Au2In3Bi2 (Fmm2)

The starting structure is that of In (I4/mmm), with 2/7 of the In replaced by Au and 2/7 of the In replaced by Bi in one ordered arrangement.

Method
VASP relaxed the cell in PBEsol, with PBE PAW potentials (In_d, Au, Bi_d), a 450 eV cutoff, Gaussian smearing of 0.1 eV.

Computing times, on virtual CPUs of a shared Intel Xeon server
Method | k-points | One run
PBEsol (VASP) | 11×11×11 | 1.8 min on 8 CPUs
r2SCAN (VASP) | 11×11×11 | 9.3 min on 12 CPUs
v2-sregTM (VASP) | 11×11×11 | 2.8 min on 12 CPUs
One run is the wall time to compute the 7-atom cell from scratch, at fixed geometry with those k-points, plus any analysis of its bands, orbitals and charges, which differs between methods.

A machine-learned potential finds that this structure, once disturbed, distorts and gains at least 65 meV per atom. The density of states is a broadened average over interpolated bands, and can be 20% or more from the value at the Fermi level itself. The k-mesh alone can make changes of about 3% in the density of states, so its trend here is hardly resolved.

Structure
The crystal is orthorhombic (Fmm2). Its primitive cell in fractional coordinates:
a, b, c = 3.375, 3.375, 14.923 Å; α, β, γ = 96.07°, 83.93°, 86.26°
In 0.5606 0.4394 0.8788
In 0.7271 0.2729 0.5457
In 0.8456 0.1544 0.3088
Au 0.0028 0.9972 0.9945
Au 0.2859 0.7141 0.4282
Bi 0.1434 0.8566 0.7131
Bi 0.4346 0.5654 0.1309

Properties
Method | Formation energy (eV/atom) | Volume per atom (Å³) | Density of states at E_F (states/eV per atom)
PBEsol | −0.030 | 23.94 | 0.44

It has no band gap in PBEsol.

Stability
The machine-learned potential SevenNet-0 relaxes the crystal into a higher symmetry, or very nearly so.